Ca2Ag3In2 (C2/m)

The starting structure is a calculated one from the Alexandria database (agm005554032).

We optimised the atoms and lattice with plane-wave r2SCAN in VASP, keeping the symmetry. For comparison we relaxed it with PBEsol (GPAW) and the machine-learned potential PET-OMAD-S.

Computing times, on virtual CPUs of a shared Intel Xeon server
Method | k-points | One run
r2SCAN (VASP) | 9×9×6 | not given
r2SCAN (GPAW) | 9×9×6 | 10 min on 8 CPUs
PBEsol (GPAW) | 9×9×6 | 3.2 min on 8 CPUs
rMS-RPBEl (VASP) | 9×9×6 | not given
PET-OMAD-S | n/a | under 1 s on 1 CPU
One run is the wall time to compute the 7-atom cell from scratch, at fixed geometry with those k-points, plus any analysis of its bands, orbitals and charges, which differs between methods.

The density of states is a broadened average over interpolated bands, and can be 20% or more from the value at the Fermi level itself.

The crystal is monoclinic (C2/m). Its primitive cell in extended XYZ format, in Å:
7
Lattice="5.6667 -2.2552 -0.004 5.6667 2.2552 -0.004 -2.8669 0 6.6129" pbc="T T T"
Ca 3.42 0 1.571
Ca 5.047 0 5.034
Ag 0 0 0
Ag -0.088 0 2.847
Ag 8.554 0 3.757
In 1.768 0 5.055
In 6.698 0 1.55

At 0 K, PET-OMAD-S finds no imaginary vibration in a supercell of 56 atoms.

Property | Method and value
Formation energy (eV/atom) | r2SCAN gives −0.338, PBEsol gives −0.322, PET-OMAD-S gives −0.319
Volume per atom (Å³) | r2SCAN gives 24.14, PBEsol gives 23.18, PET-OMAD-S gives 23.19
Bulk modulus (GPa) | PET-OMAD-S gives 53
Density of states at E_F (states/eV per atom) | r2SCAN gives 0.49, PBEsol gives 0.52

It has no band gap in r2SCAN.